Relaxed structures: TiMoN2

A uniaxial stress strained TiMoN2 along [1-100]. Positive strain is tensile. The atoms and the rest of the lattice relaxed, so that the only stress is the imposed one.

TiMoN2 (P-3m1), +1% uniaxial strain along [1-100], relaxed in PBE (VASP):
{"group": "C2/m", "cell": {"a": 5.012, "b": 2.857, "c": 5.562, "beta": 90.08}, "sites": [["Mo", "2c", 0, 0, 0.5], ["N", "4i", 0.1681, 0.5, 0.2415], ["Ti", "2a", 0, 0, 0]]}

TiMoN2 (P-3m1), +2% uniaxial strain along [1-100], relaxed in PBE (VASP):
{"group": "C2/m", "cell": {"a": 5.061, "b": 2.849, "c": 5.553, "beta": 90.16}, "sites": [["Mo", "2c", 0, 0, 0.5], ["N", "4i", 0.1694, 0.5, 0.2415], ["Ti", "2a", 0, 0, 0]]}

TiMoN2 (P-3m1), +3% uniaxial strain along [1-100], relaxed in PBE (VASP):
{"group": "C2/m", "cell": {"a": 5.111, "b": 2.842, "c": 5.543, "beta": 90.24}, "sites": [["Mo", "2c", 0, 0, 0.5], ["N", "4i", 0.1707, 0.5, 0.2414], ["Ti", "2a", 0, 0, 0]]}

TiMoN2 (P-3m1), +3% uniaxial strain along [1-100], other dimensions held, relaxed in PBE (VASP):
{"group": "C2/m", "cell": {"a": 5.111, "b": 2.865, "c": 5.571, "beta": 90.0}, "sites": [["Mo", "2c", 0, 0, 0.5], ["N", "4i", 0.1698, 0.5, 0.2416], ["Ti", "2a", 0, 0, 0]]}
